Crystal record: PbZn2HgS4 (I-42m)

This crystal was built from BeHg3S4 (I-42m) by replacing Be by Pb, then replacing 66.7% of the Hg by Zn in an ordered pattern.

Our DFT code relaxed the cell in r2SCAN, with our DFT code's soft PAW datasets, plane waves to 500 eV, Gaussian smearing of 0.02 eV. That geometry also served for the hybrid HSE06 (VASP). A copy was also relaxed with PBEsol (our DFT code).

Computing times, on virtual CPUs of a shared AMD EPYC server
Method | k-points | One run
r2SCAN (our DFT code) | 6×6×6 | 52 s on 1 CPU
PBEsol (our DFT code) | 6×6×6 | 32 s on 1 CPU
r2SCAN0 (VASP) | 3×3×3 | not given
HSE06 (VASP) | 3×3×3 | not given
One run is the wall time to compute the 8-atom cell from scratch, at fixed geometry with those k-points, plus any analysis of its bands, orbitals and charges, which differs between methods.

Spin-orbit coupling is left out of the properties listed below, though the crystal holds Hg and Pb. The formation energy's elemental references include the S8 molecule.

data_PbZn2HgS4
_symmetry_space_group_name_H-M 'I-42m'
_symmetry_Int_Tables_number 121
_cell_length_a 5.693
_cell_length_b 5.693
_cell_length_c 12.065
_cell_angle_alpha 90
_cell_angle_beta 90
_cell_angle_gamma 90
loop_
_atom_site_label
_atom_site_fract_x
_atom_site_fract_y
_atom_site_fract_z
Pb1 0 0 0.5
S1 0.2305 0.2305 0.1478
Hg1 0 0 0
Zn1 0 0.5 0.25

Property | Method and value
Band gap (eV) | r2SCAN gives 1.70, HSE06 gives 2.24, PBEsol gives 1.40
Formation energy (eV/atom) | r2SCAN gives −0.605, PBEsol gives −0.482
Volume per atom (Å³) | r2SCAN gives 24.44, PBEsol gives 23.89
Mean static permittivity | r2SCAN gives 13.0, PBEsol gives 13.1
Harmonic-mean electron mass (m_e) | r2SCAN gives 0.905, PBEsol gives 0.803
Harmonic-mean hole mass (m_e) | r2SCAN gives 1.07, PBEsol gives 0.99

In r2SCAN the gap is indirect; the valence edge is mainly S p. r2SCAN0 typically makes a semiconductor's gap 0.7 eV too wide. The hybrid r2SCAN0 in the program VASP disagrees on the band gap, giving 3.05 eV.

At 0 K, r2SCAN finds no imaginary vibration at the zone centre, though PBEsol finds it unstable against strain.